Crystal record: Co2RhNi3Sc6 (Immm)

Co2RhNi3Sc6 was built from RhNiZn2 (Fm-3m) by replacing 66.7% of the Rh by Co in an ordered pattern, then replacing Zn by Sc.

r2SCAN: meta-GGA DFT, gave the structure
HSE06: hybrid DFT, relaxed for itself
PBEsol: plane-wave DFT, relaxed for itself

Computing times, on virtual CPUs of a shared AMD EPYC server
Method | k-points | One run
r2SCAN | 7×7×7 | 2.1 min on 1 CPU
PBEsol | 7×7×7 | 86 s on 1 CPU
r2SCAN (second run) | 7×7×7 | 79 s on 1 CPU
HSEsol | 7×7×7 | 68 s on 12 CPUs
HSE06 | 7×7×7 | 66 s on 12 CPUs
One run is the wall time to compute the 12-atom cell from scratch, at fixed geometry with those k-points, plus any analysis of its bands, orbitals and charges, which differs between methods.

The properties listed below are for a state with no moment on Co or Ni. HSE06 tends to make a metal's bands too wide and its moments too large, so a GGA is often nearer to measurement. The density of states is a broadened average over interpolated bands, and can be 20% or more from the value at the Fermi level itself.

The crystal is orthorhombic (Immm). Its primitive cell in POSCAR format:
Co2RhNi3Sc6
1.0
3.1492 -3.1492 0
0 0 6.2684
-6.2952 -3.146 -3.1342
Ni Sc Co Rh
3 6 2 1
Direct
0.9996 0.9996 0.9992
0.3333 0.3333 0.6667
0.6671 0.6671 0.3342
0.8333 0.0886 0.6667
0.1645 0.4118 0.3289
0.5022 0.7496 0.0044
0.5022 0.2548 0.0044
0.8333 0.578 0.6667
0.1645 0.9171 0.3289
0.6671 0.1671 0.3342
0.9996 0.4996 0.9991
0.3333 0.8333 0.6667

At 0 K, r2SCAN finds no imaginary vibration at the zone centre.

Property | r2SCAN | HSE06 | PBEsol
Formation energy (eV/atom) | −0.495 | −0.496 | −0.528
Volume per atom (Å³) | 15.53 | 15.55 | 15.16
Bulk modulus (GPa) | n/a | n/a | 129
Density of states within 0.4 eV of E_F (states/eV per atom) | 0.63 | 0.50 | 0.65
Shear modulus (GPa) | n/a | n/a | 46
Debye temperature from elasticity (K) | n/a | n/a | 372

It has no band gap in r2SCAN, and the states at the Fermi level are mainly Sc d, Ni d and Co d. It has none in HSEsol or HSE06 either.